Relaxed structures: MgZn3Te4

In MgZn3Te4, one Zn atom in 12 (site 2 of 2) was replaced by Cu, Ag or Au. All runs used one cell of 32 atoms, in which the atoms and the lattice relaxed.

MgZn3Te4 (Amm2), relaxed in r2SCAN:
{"group": "Amm2", "cell": {"a": 4.377, "b": 8.78, "c": 12.429}, "sites": [["Mg", "2a", 0, 0, 0.2496], ["Te", "2b", 0.5, 0, 0.3823], ["Te", "2b", 0.5, 0, 0.8751], ["Te", "4d", 0, 0.243, 0.6215], ["Zn", "2a", 0, 0, 0.75], ["Zn", "4e", 0.5, 0.2496, 0]]}

MgZn3Te4 (Amm2), relaxed in PBEsol:
{"group": "Amm2", "cell": {"a": 4.343, "b": 8.722, "c": 12.346}, "sites": [["Mg", "2a", 0, 0, 0.2492], ["Te", "2b", 0.5, 0, 0.3832], ["Te", "2b", 0.5, 0, 0.8752], ["Te", "4d", 0, 0.242, 0.6212], ["Zn", "2a", 0, 0, 0.7502], ["Zn", "4e", 0.5, 0.2492, 0.9999]]}

MgZn3Te4 (Amm2), relaxed in r2SCAN+D3(BJ):
{"group": "Amm2", "cell": {"a": 4.349, "b": 8.727, "c": 12.354}, "sites": [["Mg", "2a", 0, 0, 0.2495], ["Te", "2b", 0.5, 0, 0.3823], ["Te", "2b", 0.5, 0, 0.8751], ["Te", "4d", 0, 0.243, 0.6216], ["Zn", "2a", 0, 0, 0.7501], ["Zn", "4e", 0.5, 0.2494, 0.9999]]}

Cu substituting for Zn (site 2 of 2) in MgZn3Te4 (Amm2), 1 in 12, relaxed in r2SCAN:
{"group": "Imm2", "cell": {"a": 8.696, "b": 17.48, "c": 12.461}, "sites": [["Cu", "2a", 0, 0, 0.7512], ["Mg", "2a", 0, 0, 0.25], ["Mg", "2b", 0, 0.5, 0.2499], ["Mg", "4d", 0, 0.2502, 0.2498], ["Te", "4c", 0.2367, 0, 0.6234], ["Te", "4c", 0.2433, 0.5, 0.6202], ["Te", "4d", 0, 0.1222, 0.8717], ["Te", "4d", 0, 0.1251, 0.3822], ["Te", "4d", 0, 0.375, 0.3824], ["Te", "4d", 0, 0.3751, 0.8749], ["Te", "8e", 0.2427, 0.2497, 0.6211], ["Zn", "2b", 0, 0.5, 0.7498], ["Zn", "4d", 0, 0.2485, 0.7518], ["Zn", "8e", 0.2462, 0.1255, 0.9991], ["Zn", "8e", 0.2493, 0.3764, 0.0014]]}

Cu substituting for Zn (site 2 of 2) in MgZn3Te4 (Amm2), 1 in 12, relaxed in PBEsol:
{"group": "Imm2", "cell": {"a": 8.64, "b": 17.336, "c": 12.369}, "sites": [["Cu", "2a", 0, 0, 0.2481], ["Mg", "2a", 0, 0, 0.7504], ["Mg", "2b", 0, 0.5, 0.7516], ["Mg", "4d", 0, 0.2502, 0.7507], ["Te", "4c", 0.2344, 0, 0.376], ["Te", "4c", 0.2423, 0.5, 0.3804], ["Te", "4d", 0, 0.1217, 0.1287], ["Te", "4d", 0, 0.1251, 0.6167], ["Te", "4d", 0, 0.3751, 0.1249], ["Te", "4d", 0, 0.3752, 0.6168], ["Te", "8e", 0.2416, 0.2497, 0.3794], ["Zn", "2b", 0, 0.5, 0.25], ["Zn", "4d", 0, 0.2485, 0.2479], ["Zn", "8e", 0.2456, 0.1256, 0.0012], ["Zn", "8e", 0.2487, 0.3767, 0.9984]]}

Cu substituting for Zn (site 2 of 2) in MgZn3Te4 (Amm2), 1 in 12, relaxed in r2SCAN+D3(BJ):
{"group": "Imm2", "cell": {"a": 8.636, "b": 17.372, "c": 12.391}, "sites": [["Cu", "2a", 0, 0, 0.2486], ["Mg", "2a", 0, 0, 0.7501], ["Mg", "2b", 0, 0.5, 0.7502], ["Mg", "4d", 0, 0.2502, 0.7503], ["Te", "4c", 0.2367, 0, 0.3765], ["Te", "4c", 0.2433, 0.5, 0.3799], ["Te", "4d", 0, 0.1222, 0.1284], ["Te", "4d", 0, 0.1251, 0.6178], ["Te", "4d", 0, 0.375, 0.6176], ["Te", "4d", 0, 0.3751, 0.1251], ["Te", "8e", 0.2427, 0.2497, 0.379], ["Zn", "2b", 0, 0.5, 0.2502], ["Zn", "4d", 0, 0.2485, 0.2481], ["Zn", "8e", 0.2459, 0.1255, 0.0009], ["Zn", "8e", 0.249, 0.3764, 0.9985]]}

Cu substituting for Zn (site 2 of 2) in MgZn3Te4 (Amm2), 1 in 12, relaxed in HSE06:
{"group": "Imm2", "cell": {"a": 8.741, "b": 17.509, "c": 12.519}, "sites": [["Cu", "2a", 0, 0, 0.7512], ["Mg", "2a", 0, 0, 0.2499], ["Mg", "2b", 0, 0.5, 0.249], ["Mg", "4d", 0, 0.2504, 0.2497], ["Te", "4c", 0.2378, 0, 0.6235], ["Te", "4c", 0.2438, 0.5, 0.6208], ["Te", "4d", 0, 0.1224, 0.8728], ["Te", "4d", 0, 0.1251, 0.3818], ["Te", "4d", 0, 0.3749, 0.8748], ["Te", "4d", 0, 0.3752, 0.3822], ["Te", "8e", 0.2432, 0.2495, 0.6216], ["Zn", "2b", 0, 0.5, 0.7494], ["Zn", "4d", 0, 0.2481, 0.7515], ["Zn", "8e", 0.2463, 0.1256, 0.999], ["Zn", "8e", 0.2491, 0.3766, 0.001]]}

Ag substituting for Zn (site 2 of 2) in MgZn3Te4 (Amm2), 1 in 12, relaxed in r2SCAN:
{"group": "Imm2", "cell": {"a": 8.706, "b": 17.559, "c": 12.558}, "sites": [["Ag", "2a", 0, 0, 0.7501], ["Mg", "2a", 0, 0, 0.2504], ["Mg", "2b", 0, 0.5, 0.2536], ["Mg", "4d", 0, 0.2511, 0.2505], ["Te", "4c", 0.2438, 0.5, 0.6205], ["Te", "4c", 0.2485, 0.5, 0.1142], ["Te", "4d", 0, 0.1254, 0.3813], ["Te", "4d", 0, 0.1283, 0.8802], ["Te", "4d", 0, 0.3747, 0.8706], ["Te", "4d", 0, 0.3747, 0.3846], ["Te", "8e", 0.2424, 0.2479, 0.6223], ["Zn", "2b", 0, 0.5, 0.7481], ["Zn", "4d", 0, 0.2479, 0.7516], ["Zn", "8e", 0.2468, 0.375, 0.9977], ["Zn", "8e", 0.2481, 0.127, 0.0027]]}

Ag substituting for Zn (site 2 of 2) in MgZn3Te4 (Amm2), 1 in 12, relaxed in PBEsol:
{"group": "Imm2", "cell": {"a": 8.638, "b": 17.42, "c": 12.471}, "sites": [["Ag", "2a", 0, 0, 0.2493], ["Mg", "2a", 0, 0, 0.7498], ["Mg", "2b", 0, 0.5, 0.7471], ["Mg", "4d", 0, 0.2511, 0.7498], ["Te", "4c", 0.2429, 0.5, 0.3802], ["Te", "4c", 0.2488, 0, 0.3853], ["Te", "4d", 0, 0.1254, 0.6177], ["Te", "4d", 0, 0.1275, 0.1207], ["Te", "4d", 0, 0.3747, 0.1293], ["Te", "4d", 0, 0.3747, 0.6146], ["Te", "8e", 0.2415, 0.2479, 0.3783], ["Zn", "2b", 0, 0.5, 0.2515], ["Zn", "4d", 0, 0.2479, 0.2482], ["Zn", "8e", 0.2463, 0.3752, 0.002], ["Zn", "8e", 0.2474, 0.1269, 0.9974]]}

Ag substituting for Zn (site 2 of 2) in MgZn3Te4 (Amm2), 1 in 12, relaxed in r2SCAN+D3(BJ):
{"group": "Imm2", "cell": {"a": 8.649, "b": 17.452, "c": 12.483}, "sites": [["Ag", "2a", 0, 0, 0.2499], ["Mg", "2a", 0, 0, 0.7496], ["Mg", "2b", 0, 0.5, 0.7464], ["Mg", "4d", 0, 0.2511, 0.7495], ["Te", "4c", 0.2439, 0.5, 0.3796], ["Te", "4c", 0.2485, 0.5, 0.8858], ["Te", "4d", 0, 0.1254, 0.6187], ["Te", "4d", 0, 0.1282, 0.1198], ["Te", "4d", 0, 0.3746, 0.1296], ["Te", "4d", 0, 0.3747, 0.6155], ["Te", "8e", 0.2425, 0.2479, 0.3777], ["Zn", "2b", 0, 0.5, 0.2517], ["Zn", "4d", 0, 0.2478, 0.2484], ["Zn", "8e", 0.2465, 0.375, 0.0023], ["Zn", "8e", 0.248, 0.1269, 0.9972]]}

Ag substituting for Zn (site 2 of 2) in MgZn3Te4 (Amm2), 1 in 12, relaxed in HSE06:
{"group": "Imm2", "cell": {"a": 8.739, "b": 17.567, "c": 12.647}, "sites": [["Ag", "2a", 0, 0, 0.2498], ["Mg", "2a", 0, 0, 0.7498], ["Mg", "2b", 0, 0.5, 0.7467], ["Mg", "4d", 0, 0.2513, 0.7496], ["Te", "4c", 0.2442, 0.5, 0.3787], ["Te", "4c", 0.2482, 0.5, 0.8855], ["Te", "4d", 0, 0.1255, 0.6192], ["Te", "4d", 0, 0.128, 0.1191], ["Te", "4d", 0, 0.3744, 0.1291], ["Te", "4d", 0, 0.3748, 0.6157], ["Te", "8e", 0.2431, 0.2478, 0.3773], ["Zn", "2b", 0, 0.5, 0.252], ["Zn", "4d", 0, 0.2474, 0.2491], ["Zn", "8e", 0.2469, 0.3748, 0.0027], ["Zn", "8e", 0.2482, 0.1268, 0.9974]]}

Au substituting for Zn (site 2 of 2) in MgZn3Te4 (Amm2), 1 in 12, relaxed in r2SCAN:
{"group": "Imm2", "cell": {"a": 8.704, "b": 17.541, "c": 12.54}, "sites": [["Au", "2a", 0, 0, 0.2493], ["Mg", "2a", 0, 0, 0.7498], ["Mg", "2b", 0, 0.5, 0.7462], ["Mg", "4d", 0, 0.2507, 0.7497], ["Te", "4c", 0.2438, 0.5, 0.3795], ["Te", "4c", 0.2484, 0, 0.3836], ["Te", "4d", 0, 0.1252, 0.6184], ["Te", "4d", 0, 0.1272, 0.1217], ["Te", "4d", 0, 0.3745, 0.616], ["Te", "4d", 0, 0.3748, 0.1283], ["Te", "8e", 0.2428, 0.2483, 0.3781], ["Zn", "2b", 0, 0.5, 0.2515], ["Zn", "4d", 0, 0.2483, 0.249], ["Zn", "8e", 0.2476, 0.3751, 0.0017], ["Zn", "8e", 0.2483, 0.1264, 0.9979]]}

Au substituting for Zn (site 2 of 2) in MgZn3Te4 (Amm2), 1 in 12, relaxed in PBEsol:
{"group": "Imm2", "cell": {"a": 8.639, "b": 17.407, "c": 12.459}, "sites": [["Au", "2a", 0, 0, 0.2491], ["Mg", "2a", 0, 0, 0.75], ["Mg", "2b", 0, 0.5, 0.7464], ["Mg", "4d", 0, 0.2506, 0.7499], ["Te", "4c", 0.2429, 0.5, 0.3802], ["Te", "4c", 0.2469, 0, 0.3836], ["Te", "4d", 0, 0.1252, 0.6174], ["Te", "4d", 0, 0.1268, 0.1222], ["Te", "4d", 0, 0.3744, 0.615], ["Te", "4d", 0, 0.3748, 0.1285], ["Te", "8e", 0.2419, 0.2482, 0.3785], ["Zn", "2b", 0, 0.5, 0.2514], ["Zn", "4d", 0, 0.2483, 0.2487], ["Zn", "8e", 0.2468, 0.3753, 0.0016], ["Zn", "8e", 0.2476, 0.1265, 0.9979]]}

Au substituting for Zn (site 2 of 2) in MgZn3Te4 (Amm2), 1 in 12, relaxed in r2SCAN+D3(BJ):
{"group": "Imm2", "cell": {"a": 8.648, "b": 17.436, "c": 12.465}, "sites": [["Au", "2a", 0, 0, 0.7507], ["Mg", "2a", 0, 0, 0.2502], ["Mg", "2b", 0, 0.5, 0.2539], ["Mg", "4d", 0, 0.2507, 0.2504], ["Te", "4c", 0.2439, 0.5, 0.6204], ["Te", "4c", 0.2488, 0, 0.6163], ["Te", "4d", 0, 0.1252, 0.3816], ["Te", "4d", 0, 0.1273, 0.8783], ["Te", "4d", 0, 0.3745, 0.3841], ["Te", "4d", 0, 0.3748, 0.8715], ["Te", "8e", 0.2428, 0.2483, 0.6219], ["Zn", "2b", 0, 0.5, 0.7485], ["Zn", "4d", 0, 0.2483, 0.7511], ["Zn", "8e", 0.2472, 0.3751, 0.9983], ["Zn", "8e", 0.2481, 0.1265, 0.0022]]}

Au substituting for Zn (site 2 of 2) in MgZn3Te4 (Amm2), 1 in 12, relaxed in HSE06:
{"group": "Imm2", "cell": {"a": 8.706, "b": 17.652, "c": 12.594}, "sites": [["Au", "2a", 0, 0, 0.25], ["Mg", "2a", 0, 0, 0.7495], ["Mg", "2b", 0, 0.5, 0.7443], ["Mg", "4d", 0, 0.2506, 0.7495], ["Te", "4c", 0.2445, 0.5, 0.3794], ["Te", "4c", 0.2487, 0, 0.3838], ["Te", "4d", 0, 0.1252, 0.6191], ["Te", "4d", 0, 0.1269, 0.1231], ["Te", "4d", 0, 0.3742, 0.6166], ["Te", "4d", 0, 0.375, 0.1282], ["Te", "8e", 0.2434, 0.2488, 0.378], ["Zn", "2b", 0, 0.5, 0.2514], ["Zn", "4d", 0, 0.2485, 0.2483], ["Zn", "8e", 0.2476, 0.1261, 0.9979], ["Zn", "8e", 0.2477, 0.3743, 0.0014]]}
